Crystal record: Mn2CoPd6 (Fmmm)

This crystal was modelled from Mn2FePd6 (Fmmm) by replacing Fe by Co.

Structure relaxed by PBEsol in the program VASP.

Computing times, on virtual CPUs of a shared Intel Xeon server
Method | k-points | One run
PBEsol (VASP) | 9×9×9 | not given
PBEsol+DMFT (w2dynamics) | 10×10×10 | 20 min on 16 CPUs
One run is the wall time to compute the 9-atom cell from scratch, at fixed geometry with those k-points, plus any analysis of its bands, orbitals and charges, which differs between methods. DMFT's k-points and times are for primitive cells, which can have fewer atoms, and one run covers its bands and all the iterations of its loop.

The formation energy's elemental references include antiferromagnetic fcc Mn. The density of states is a broadened average over interpolated bands, and can be 20% or more from the value at the Fermi level itself. The spins were started parallel, and another order may lie lower.

The crystal is orthorhombic (Fmmm). Its primitive cell in extended XYZ format, in Å:
9
Lattice="3.8324 0 0 -1.9162 -5.6196 0 -1.9162 0 -5.8009" pbc="T T T"
Mn 1.916 0 -1.844
Mn 0 0 -3.957
Co 0 0 0
Pd 1.916 -1.813 0
Pd 0 -3.807 0
Pd 0 -3.832 -3.867
Pd 0 -1.788 -1.934
Pd 1.916 -1.788 -3.867
Pd -1.916 -3.832 -1.934

Formation energy (eV/atom): PBEsol gives −0.085
Spin moment per atom (μB): PBEsol gives 1.20
Volume per atom (Å³): PBEsol gives 13.88
Density of states at E_F (states/eV per atom): PBEsol gives 0.96

It has no band gap in PBEsol, and the states at the Fermi level are mainly Pd d, Co d and Mn d. The machine-learned potential SevenNet-0 has no result, as it relaxes the crystal to another structure. Dynamical mean-field theory (PBEsol+DMFT in w2dynamics; U = 7.3 eV and J = 0.88 eV on Co d; U = 6 eV and J = 0.76 eV on Mn d; U = 5.1 eV and J = 0.7 eV on Pd d) describes the paramagnet at 600 K. Such results depend on U and J. The paramagnet is a bad metal, in which d electrons of Mn and Co scatter too strongly to form quasiparticles, so it has no mass enhancement. It has unscreened d moments of up to 4.0 μB.